Relaxed structures: YF3

In YF3, every F atom was replaced by H, Cl or Br. Each began in the structure of YF3, and the atoms and the lattice relaxed within its symmetry.

YF3 (Pmmn), unstable to distortion according to a learned potential, relaxed in HSE06 (VASP):
{"group": "Pmmn", "origin": 2, "cell": {"a": 3.662, "b": 4.877, "c": 5.311}, "sites": [["F", "2b", 0.25, 0.75, 0.049], ["F", "4e", 0.25, 0.0012, 0.6429], ["Y", "2a", 0.25, 0.25, 0.2619]]}

YF3 (Pmmn), unstable to distortion according to a learned potential, relaxed in r2SCAN (VASP):
{"group": "Pmmn", "origin": 2, "cell": {"a": 3.72, "b": 4.836, "c": 5.156}, "sites": [["F", "2b", 0.25, 0.75, 0.0621], ["F", "4e", 0.25, 0.001, 0.645], ["Y", "2a", 0.25, 0.25, 0.2581]]}

YH3 (Pmmn), unstable to distortion according to a learned potential, relaxed in HSE06 (VASP):
{"group": "Pmmn", "origin": 2, "cell": {"a": 3.716, "b": 4.741, "c": 3.968}, "sites": [["H", "2b", 0.25, 0.75, 0.125], ["H", "4e", 0.25, 0.0021, 0.6865], ["Y", "2a", 0.25, 0.25, 0.2158]]}

YH3 (Pmmn), unstable to distortion according to a learned potential, relaxed in PBEsol (VASP):
{"group": "Pmmn", "origin": 2, "cell": {"a": 3.7, "b": 4.729, "c": 3.89}, "sites": [["H", "2b", 0.25, 0.75, 0.1342], ["H", "4e", 0.25, 0.003, 0.6927], ["Y", "2a", 0.25, 0.25, 0.2138]]}

YH3 (Pmmn), unstable to distortion according to a learned potential, relaxed in r2SCAN (VASP):
{"group": "Pmmn", "origin": 2, "cell": {"a": 3.724, "b": 4.745, "c": 4.004}, "sites": [["H", "2b", 0.25, 0.75, 0.1194], ["H", "4e", 0.25, 0.0019, 0.684], ["Y", "2a", 0.25, 0.25, 0.2172]]}

YCl3 (Pmmn), unstable to distortion according to a learned potential, relaxed in HSE06 (VASP):
{"group": "Pmmn", "origin": 2, "cell": {"a": 3.602, "b": 7.25, "c": 9.782}, "sites": [["Cl", "2b", 0.25, 0.75, 0.9948], ["Cl", "4e", 0.25, 0.5182, 0.6933], ["Y", "2a", 0.25, 0.25, 0.2072]]}

YCl3 (Pmmn), unstable to distortion according to a learned potential, relaxed in PBEsol (VASP):
{"group": "Pmmn", "origin": 2, "cell": {"a": 3.576, "b": 6.833, "c": 9.263}, "sites": [["Cl", "2b", 0.25, 0.75, 0.0121], ["Cl", "4e", 0.25, 0.5077, 0.6916], ["Y", "2a", 0.25, 0.25, 0.2015]]}

YCl3 (Pmmn), unstable to distortion according to a learned potential, relaxed in r2SCAN (VASP):
{"group": "Pmmn", "origin": 2, "cell": {"a": 3.619, "b": 6.895, "c": 9.179}, "sites": [["Cl", "2b", 0.25, 0.75, 0.0106], ["Cl", "4e", 0.25, 0.5078, 0.6858], ["Y", "2a", 0.25, 0.25, 0.2068]]}

YBr3 (Pmmn), relaxed in HSE06 (VASP):
{"group": "Pmmn", "origin": 2, "cell": {"a": 3.745, "b": 7.916, "c": 10.589}, "sites": [["Br", "2b", 0.25, 0.75, 0.9954], ["Br", "4e", 0.25, 0.5213, 0.6966], ["Y", "2a", 0.25, 0.25, 0.2042]]}

YBr3 (Pmmn), relaxed in PBEsol (VASP):
{"group": "Pmmn", "origin": 2, "cell": {"a": 3.713, "b": 7.356, "c": 9.86}, "sites": [["Br", "2b", 0.25, 0.75, 0.0135], ["Br", "4e", 0.25, 0.5074, 0.6907], ["Y", "2a", 0.25, 0.25, 0.2008]]}

YBr3 (Pmmn), relaxed in r2SCAN (VASP):
{"group": "Pmmn", "origin": 2, "cell": {"a": 3.762, "b": 7.495, "c": 9.914}, "sites": [["Br", "2b", 0.25, 0.75, 0.009], ["Br", "4e", 0.25, 0.5094, 0.6869], ["Y", "2a", 0.25, 0.25, 0.2056]]}
